Relaxed structures: In2Ga2SSe3

Biaxial strain was applied to In2Ga2SSe3 in the (0001) plane. Positive strain is tensile. Indices refer to the conventional cell of the ordered crystal (P3m1). The atoms and the rest of the lattice relaxed, so that the only stress is the imposed one.

In2Ga2SSe3 (P3m1), relaxed in PBE+D3(BJ):
{"group": "P3m1", "cell": {"a": 3.851, "c": 16.179}, "sites": [["Ga", "1a", 0, 0, 0.5902], ["Ga", "1b", "1/3", "2/3", 0.082], ["In", "1a", 0, 0, 0.4279], ["In", "1b", "1/3", "2/3", 0.9201], ["S", "1b", "1/3", "2/3", 0.6502], ["Se", "1b", "1/3", "2/3", 0.3423], ["Se", "1c", "2/3", "1/3", 0.1529], ["Se", "1c", "2/3", "1/3", 0.8344]]}

In2Ga2SSe3 (P3m1), -2% biaxial strain in the (0001) plane, relaxed in PBE+D3(BJ):
{"group": "P3m1", "cell": {"a": 3.774, "c": 16.386}, "sites": [["Ga", "1a", 0, 0, 0.5892], ["Ga", "1b", "1/3", "2/3", 0.0809], ["In", "1a", 0, 0, 0.4292], ["In", "1b", "1/3", "2/3", 0.9213], ["S", "1b", "1/3", "2/3", 0.6506], ["Se", "1b", "1/3", "2/3", 0.3419], ["Se", "1c", "2/3", "1/3", 0.1529], ["Se", "1c", "2/3", "1/3", 0.834]]}

In2Ga2SSe3 (P3m1), -1% biaxial strain in the (0001) plane, relaxed in PBE+D3(BJ):
{"group": "P3m1", "cell": {"a": 3.812, "c": 16.284}, "sites": [["Ga", "1a", 0, 0, 0.5897], ["Ga", "1b", "1/3", "2/3", 0.0814], ["In", "1a", 0, 0, 0.4286], ["In", "1b", "1/3", "2/3", 0.9207], ["S", "1b", "1/3", "2/3", 0.6504], ["Se", "1b", "1/3", "2/3", 0.3421], ["Se", "1c", "2/3", "1/3", 0.1529], ["Se", "1c", "2/3", "1/3", 0.8342]]}

In2Ga2SSe3 (P3m1), +1% biaxial strain in the (0001) plane, relaxed in PBE+D3(BJ):
{"group": "P3m1", "cell": {"a": 3.889, "c": 16.065}, "sites": [["Ga", "1a", 0, 0, 0.5908], ["Ga", "1b", "1/3", "2/3", 0.0826], ["In", "1a", 0, 0, 0.4273], ["In", "1b", "1/3", "2/3", 0.9194], ["S", "1b", "1/3", "2/3", 0.6499], ["Se", "1b", "1/3", "2/3", 0.3425], ["Se", "1c", "2/3", "1/3", 0.1529], ["Se", "1c", "2/3", "1/3", 0.8346]]}

In2Ga2SSe3 (P3m1), +2% biaxial strain in the (0001) plane, relaxed in PBE+D3(BJ):
{"group": "P3m1", "cell": {"a": 3.928, "c": 15.942}, "sites": [["Ga", "1a", 0, 0, 0.5916], ["Ga", "1b", "1/3", "2/3", 0.0833], ["In", "1a", 0, 0, 0.4266], ["In", "1b", "1/3", "2/3", 0.9186], ["S", "1b", "1/3", "2/3", 0.6498], ["Se", "1b", "1/3", "2/3", 0.3426], ["Se", "1c", "2/3", "1/3", 0.153], ["Se", "1c", "2/3", "1/3", 0.8346]]}

In2Ga2SSe3 (P3m1), +2% biaxial strain in the (0001) plane, other dimensions held, relaxed in PBE+D3(BJ):
{"group": "P3m1", "cell": {"a": 3.928, "c": 16.179}, "sites": [["Ga", "1a", 0, 0, 0.5903], ["Ga", "1b", "1/3", "2/3", 0.0823], ["In", "1a", 0, 0, 0.4274], ["In", "1b", "1/3", "2/3", 0.9197], ["S", "1b", "1/3", "2/3", 0.648], ["Se", "1b", "1/3", "2/3", 0.3443], ["Se", "1c", "2/3", "1/3", 0.1513], ["Se", "1c", "2/3", "1/3", 0.8367]]}
